Crystal record: Cr3Ni9O16 (P-4m2)

The starting structure is that of Co9Cu3O16 (C222), with Co replaced by Ni, and Cu replaced by Cr.

Method
VASP relaxed the atoms and the lattice in PBE+U, with PBE PAW potentials (O, Cr_pv, Ni_pv), a 520 eV cutoff, Gaussian smearing of 0.05 eV, U = 3.7 eV on Cr d, U = 6.2 eV on Ni d and 4×4×3 k-points along the computed cell's own vectors. r2SCAN was run once at that geometry, with no U, from the same starting spins. Its potential for Cr has the 3p shell in the core. The spins are collinear and spin–orbit coupling is left out, so no moment has an orbital part. An atom's moment is the part within a sphere round it, so the atoms' moments needn't add up to the cell's. In a test, such moments on V to Ni lay typically 0.2 to 0.4 μB from measured ordered moments. In a test, a search of spin orders like the one below ended with antiparallel spins for three in four known antiferromagnets, and with parallel ones for seven in eight ferromagnets.

Computing times, on virtual CPUs of a shared Intel Xeon server
Method | k-points | Work | Runs | Total CPU time
PBE+U (VASP) | 4×4×3 | 1 cell of 28 atoms, relaxed | 22 | 18 h
r2SCAN (VASP) | 4×4×3 | 1 cell of 28 atoms, fixed geometry | 1 | 78 min
A total includes any relaxation, mostly from another method's geometry, and further runs for band edges, spin states, other properties or references, whose cells and meshes can differ.

In a metal, r2SCAN tends to overstate moments. The PBE+U formation energy is against the pure elements, each relaxed by the same method but with no U on Cr or Ni. It includes the fitted corrections of Wang et al. (2021) that the Materials Project uses: −0.687 eV for each O, −1.999 eV for each Cr and −2.541 eV for each Ni. In a test on known compounds, such values lay typically 0.05 eV per atom from measured enthalpies, and over 0.18 in one case of ten. It doesn't show whether the crystal is stable against other compounds.

Results
Property | Method and value
Net spin moment of the 28-atom cell | PBE+U gives 6.34 μB, r2SCAN gives 6.67 μB
Formation energy | PBE+U gives −1.409 eV/atom
Volume | PBE+U gives 10.29 Å³ per atom

In PBE+U the state given has antiparallel spins that don't cancel, and no gap or one of under 0.1 eV. Its spins started with sizes of 4 μB on Cr and 3 μB on Ni. The crystal was first relaxed from a start with parallel spins, and two other patterns of signs were then tried at that geometry. The lower lay 9 meV per atom of Cr or Ni below the first state, so it was relaxed in its turn and is the one given. The first had parallel spins, with a net moment of 24.00 μB for this cell. So small a difference leaves the true order open. The relaxation kept the symmetry of the atoms and their starting spins. Any distortions of under 0.02 Å were then averaged out. The crystal started in the space group C222 and ended in P-4m2. That change may belong to this one state at 0 K, and need not be seen in a sample.

Structure
The crystal is tetragonal (P-4m2). Its 28-atom cell in JSON:
{"lattice_angstrom": [[4.1547, -4.1547, 0.0], [4.1547, 4.1547, 0.0], [0.0, 0.0, 8.3456]], "species": ["O", "O", "O", "O", "O", "O", "O", "O", "O", "O", "O", "O", "O", "O", "O", "O", "Cr", "Cr", "Cr", "Ni", "Ni", "Ni", "Ni", "Ni", "Ni", "Ni", "Ni", "Ni"], "fractional": [[0.2515, 0.0, 0.8753], [0.7485, 0.0, 0.8753], [0.7494, 0.5, 0.8767], [0.2506, 0.5, 0.8767], [0.5, 0.2506, 0.1233], [0.5, 0.7494, 0.1233], [0.0, 0.2515, 0.1247], [0.0, 0.7485, 0.1247], [0.7599, 0.5, 0.3687], [0.2401, 0.5, 0.3687], [0.7544, 0.0, 0.3756], [0.2456, 0.0, 0.3756], [0.0, 0.2456, 0.6244], [0.0, 0.7544, 0.6244], [0.5, 0.7599, 0.6313], [0.5, 0.2401, 0.6313], [0.0, 0.5, 0.7486], [0.0, 0.0, 0.0], [0.5, 0.0, 0.2514], [0.5, 0.7501, 0.8739], [0.5, 0.2499, 0.8739], [0.7501, 0.5, 0.1261], [0.2499, 0.5, 0.1261], [0.0, 0.2532, 0.3745], [0.0, 0.7468, 0.3745], [0.5, 0.5, 0.5], [0.7468, 0.0, 0.6255], [0.2532, 0.0, 0.6255]]}

Spin moments in μB, in the same order of atoms:
PBE+U: 0.08 0.08 0.07 0.07 0.07 0.07 0.08 0.08 −0.14 −0.14 0.05 0.05 0.05 0.05 −0.14 −0.14 −1.81 −1.78 −1.81 1.73 1.73 1.73 1.73 1.70 1.70 −2.04 1.70 1.70
r2SCAN: 0.12 0.12 0.12 0.12 0.12 0.12 0.12 0.12 −0.06 −0.06 0.11 0.11 0.11 0.11 −0.06 −0.06 −1.66 −1.58 −1.66 1.56 1.56 1.56 1.56 1.51 1.51 −1.81 1.51 1.51